Crystal record: LaNi2Cd4 (P42/mnm)

The starting structure is that of BaPt2Cd4 (P42/mnm), with Pt replaced by Ni, and Ba replaced by La.

VASP relaxed the atoms and the lattice in PBE, with PBE PAW potentials (Ni_pv, Cd, La), a 520 eV cutoff, Gaussian smearing of 0.1 eV and 4×4×6 k-points along the computed cell's own vectors. The spins are collinear and spin–orbit coupling is left out, so no moment has an orbital part. An atom's moment is the part within a sphere round it, so the atoms' moments needn't add up to the cell's.

Computing times, on virtual CPUs of a shared server
Method | k-points | Work | Runs | Total CPU time
PBE (VASP) | 4×4×6 | 1 cell of 14 atoms, relaxed | 7 | 9.7 h
A total includes any relaxation, mostly from another method's geometry, and further runs for band edges, spin states, other properties or references, whose cells and meshes can differ.

The PBE formation energy is against the pure elements, each relaxed by the same method, and has no fitted corrections. In a test on known compounds, such values lay typically 0.05 eV per atom from measured enthalpies, and over 0.18 in one case of ten. It doesn't show whether the crystal is stable against other compounds.

The crystal is tetragonal, P42/mnm (No. 136), with a = 7.980 Å, c = 4.494 Å. These and the sites are of the conventional cell, and the computed one has 14 atoms.

Element | Site | Position | Spin moment in PBE (μB)
Ni | 4f | 0.2524, 0.2524, 0 | 0.00
Cd | 8i | 0.1675, 0.5788, 0 | 0.00
La | 2a | 0, 0, 0 | 0.00

Property | Method and value
Net spin moment of the 14-atom cell | PBE gives 0.00 μB
Formation energy | PBE gives −0.183 eV/atom
Volume | PBE gives 20.44 Å³ per atom

In PBE the state given has no atom with a moment of 0.1 μB or more, and no gap or one of under 0.1 eV. Its spins started with sizes of 1.5 μB on Ni. The crystal was first relaxed from a start with parallel spins, and two other patterns of signs were then tried at that geometry. Both ended with much the same moments as the first. An order that wasn't tried may lie lower. The relaxation kept the symmetry of the atoms and their starting spins. Any distortions of under 0.02 Å were then averaged out.